Relaxed structures: AuSn4

Biaxial strain was applied to AuSn4 in the (100) plane. Positive strain is tensile. The atoms and the rest of the lattice relaxed, so that the only stress is the imposed one.

AuSn4 (Ccce), relaxed in r2SCAN (VASP):
{"group": "Ccce", "origin": 2, "cell": {"a": 6.581, "b": 11.889, "c": 6.479}, "sites": [["Au", "4b", 0, 0.25, 0.75], ["Sn", "16i", 0.1663, 0.1191, 0.0852]]}

AuSn4 (Ccce), -1.2% biaxial strain in the (100) plane, relaxed in PBE (VASP):
{"group": "Ccce", "origin": 2, "cell": {"a": 6.771, "b": 11.843, "c": 6.486}, "sites": [["Au", "4b", 0, 0.25, 0.75], ["Sn", "16i", 0.1651, 0.12, 0.0864]]}

AuSn4 (Ccce), -2.4% biaxial strain in the (100) plane, relaxed in PBE (VASP):
{"group": "Ccce", "origin": 2, "cell": {"a": 6.846, "b": 11.699, "c": 6.407}, "sites": [["Au", "4b", 0, 0.25, 0.75], ["Sn", "16i", 0.1649, 0.12, 0.0877]]}

AuSn4 (Ccce), -3.6% biaxial strain in the (100) plane, relaxed in PBE (VASP):
{"group": "Ccce", "origin": 2, "cell": {"a": 6.96, "b": 11.555, "c": 6.328}, "sites": [["Au", "4b", 0, 0.25, 0.75], ["Sn", "16i", 0.165, 0.1202, 0.0897]]}

AuSn4 (Ccce), -3.6% biaxial strain in the (100) plane, relaxed in r2SCAN (VASP):
{"group": "Ccce", "origin": 2, "cell": {"a": 6.793, "b": 11.463, "c": 6.247}, "sites": [["Au", "4b", 0, 0.25, 0.75], ["Sn", "16i", 0.1649, 0.1189, 0.089]]}

AuSn4 (Ccce), -3.6% biaxial strain in the (100) plane, other dimensions held, relaxed in PBE (VASP):
{"group": "Ccce", "origin": 2, "cell": {"a": 6.682, "b": 11.555, "c": 6.328}, "sites": [["Au", "4b", 0, 0.25, 0.75], ["Sn", "16i", 0.163, 0.1184, 0.0866]]}
